Computed properties of SmNaO2 (P63/mmc)

This crystal was built from SmAgO2 (P63/mmc) by replacing Ag by Na.

How was it computed?
We optimised the atoms and lattice with plane-wave PBEsol in VASP, keeping the symmetry. For comparison we relaxed it with the machine-learned potential SevenNet-l3i5.

Computing times, on virtual CPUs of a shared server
Method | k-points | One run
PBEsol (VASP) | 12×12×3 | 5 min on 16 CPUs
SevenNet-l3i5 | n/a | under 1 s on 1 CPU
One run is the wall time to compute the 8-atom cell from scratch, at fixed geometry with those k-points, plus any analysis of its bands, orbitals and charges, which differs between methods.

A machine-learned potential finds that this structure, once disturbed, distorts and gains at least 122 meV per atom. The density of states is a broadened average over interpolated bands, and can be 20% or more from the value at the Fermi level itself. PBEsol often misses the gap of magnetic compounds like this one. PBEsol: Without U the 4f levels lie too near the Fermi level. The spins were started parallel, and another order may lie lower.

Where are the atoms?
The crystal is hexagonal, P63/mmc (No. 194), with a = 3.567 Å, c = 12.915 Å. Its sites are O 4f (1/3, 2/3, 0.0845); Na 2c (1/3, 2/3, 1/4); Sm 2a (0, 0, 0).

What does the calculation predict?
Formation energy (eV/atom): PBEsol gives −2.402, SevenNet-l3i5 gives −2.538
Spin moment per atom (μB): PBEsol gives 1.25
Volume per atom (Å³): PBEsol gives 17.79, SevenNet-l3i5 gives 18.60
Density of states at E_F (states/eV per atom): PBEsol gives 1.44

It has no band gap in PBEsol, and the states at the Fermi level are mainly Sm f.

What is known of its stability?
At 0 K, SevenNet-l3i5 finds it unstable, with imaginary vibration at the zone centre (down to 61i cm⁻¹).